Relaxed structures: TaMoIr2

In TaMoIr2, every Ir atom was replaced by Co or Au. Each began in the structure of TaMoIr2, and the atoms and the lattice relaxed within its symmetry.

TaMoIr2 (Cmmm), relaxed in PBEsol (VASP):
{"group": "Cmmm", "cell": {"a": 5.573, "b": 7.745, "c": 2.794}, "sites": [["Ir", "4f", 0.25, 0.25, 0.5], ["Mo", "2b", 0, 0.5, 0], ["Ta", "2a", 0, 0, 0]]}

TaMoIr2 (Cmmm), relaxed in LDA (Quantum ESPRESSO):
{"group": "Cmmm", "cell": {"a": 5.533, "b": 7.706, "c": 2.774}, "sites": [["Ir", "4f", 0.25, 0.25, 0.5], ["Mo", "2b", 0, 0.5, 0], ["Ta", "2a", 0, 0, 0]]}

TaMoIr2 (Cmmm), relaxed in r2SCAN-L (VASP):
{"group": "Cmmm", "cell": {"a": 5.633, "b": 7.804, "c": 2.825}, "sites": [["Ir", "4f", 0.25, 0.25, 0.5], ["Mo", "2b", 0, 0.5, 0], ["Ta", "2a", 0, 0, 0]]}

TaMoCo2 (Cmmm), relaxed in LDA (Quantum ESPRESSO):
{"group": "Cmmm", "cell": {"a": 5.303, "b": 7.191, "c": 2.67}, "sites": [["Co", "4f", 0.25, 0.25, 0.5], ["Mo", "2b", 0, 0.5, 0], ["Ta", "2a", 0, 0, 0]]}

TaMoCo2 (Cmmm), relaxed in r2SCAN-L (VASP):
{"group": "Cmmm", "cell": {"a": 5.394, "b": 7.312, "c": 2.722}, "sites": [["Co", "4f", 0.25, 0.25, 0.5], ["Mo", "2b", 0, 0.5, 0], ["Ta", "2a", 0, 0, 0]]}

TaMoAu2 (Cmmm), relaxed in PBEsol (VASP):
{"group": "Cmmm", "cell": {"a": 5.526, "b": 8.535, "c": 2.775}, "sites": [["Au", "4f", 0.25, 0.25, 0.5], ["Mo", "2b", 0, 0.5, 0], ["Ta", "2a", 0, 0, 0]]}

TaMoAu2 (Cmmm), relaxed in LDA (Quantum ESPRESSO):
{"group": "Cmmm", "cell": {"a": 5.488, "b": 8.479, "c": 2.752}, "sites": [["Au", "4f", 0.25, 0.25, 0.5], ["Mo", "2b", 0, 0.5, 0], ["Ta", "2a", 0, 0, 0]]}

TaMoAu2 (Cmmm), relaxed in r2SCAN-L (VASP):
{"group": "Cmmm", "cell": {"a": 5.606, "b": 8.622, "c": 2.818}, "sites": [["Au", "4f", 0.25, 0.25, 0.5], ["Mo", "2b", 0, 0.5, 0], ["Ta", "2a", 0, 0, 0]]}

TaMoAu2 (Cmmm), held on the lattice of TaMoIr2, relaxed in PBEsol (VASP):
{"group": "Cmmm", "cell": {"a": 5.573, "b": 7.745, "c": 2.794}, "sites": [["Au", "4f", 0.25, 0.25, 0.5], ["Mo", "2b", 0, 0.5, 0], ["Ta", "2a", 0, 0, 0]]}

TaMoAu2 (Cmmm), held on the lattice of TaMoIr2, relaxed in LDA (Quantum ESPRESSO):
{"group": "Cmmm", "cell": {"a": 5.533, "b": 7.707, "c": 2.774}, "sites": [["Au", "4f", 0.25, 0.25, 0.5], ["Mo", "2b", 0, 0.5, 0], ["Ta", "2a", 0, 0, 0]]}

TaMoAu2 (Cmmm), held on the lattice of TaMoIr2, relaxed in r2SCAN-L (VASP):
{"group": "Cmmm", "cell": {"a": 5.633, "b": 7.804, "c": 2.825}, "sites": [["Au", "4f", 0.25, 0.25, 0.5], ["Mo", "2b", 0, 0.5, 0], ["Ta", "2a", 0, 0, 0]]}
